Relaxed structures: GaAlN2

The Al and Ga atoms of GaAlN2 were arranged in different patterns on the sites that they share. All patterns used one cell of 12 atoms with 6 of these sites, and the atoms and the lattice relaxed.

GaAlN2 (P3m1), P3m1 order with 33% unlike pairs, relaxed in PBE (VASP):
{"group": "P3m1", "cell": {"a": 3.172, "c": 15.418}, "sites": [["Al", "1a", 0, 0, 0.3357], ["Al", "1b", "1/3", "2/3", 0.4975], ["Al", "1b", "1/3", "2/3", 0.8309], ["Ga", "1a", 0, 0, 0.6648], ["Ga", "1a", 0, 0, 0.9981], ["Ga", "1b", "1/3", "2/3", 0.1693], ["N", "1a", 0, 0, 0.1265], ["N", "1a", 0, 0, 0.4594], ["N", "1a", 0, 0, 0.7936], ["N", "1b", "1/3", "2/3", 0.2981], ["N", "1b", "1/3", "2/3", 0.6212], ["N", "1b", "1/3", "2/3", 0.9547]]}

GaAlN2 (P3m1), P3m1 order with 17% unlike pairs, relaxed in PBE (VASP):
{"group": "P3m1", "cell": {"a": 3.173, "c": 15.406}, "sites": [["Al", "1a", 0, 0, 0.339], ["Al", "1b", "1/3", "2/3", 0.177], ["Al", "1b", "1/3", "2/3", 0.5008], ["Ga", "1a", 0, 0, 0.0106], ["Ga", "1a", 0, 0, 0.668], ["Ga", "1b", "1/3", "2/3", 0.8392], ["N", "1a", 0, 0, 0.1395], ["N", "1a", 0, 0, 0.4628], ["N", "1a", 0, 0, 0.7965], ["N", "1b", "1/3", "2/3", 0.3009], ["N", "1b", "1/3", "2/3", 0.6247], ["N", "1b", "1/3", "2/3", 0.9677]]}
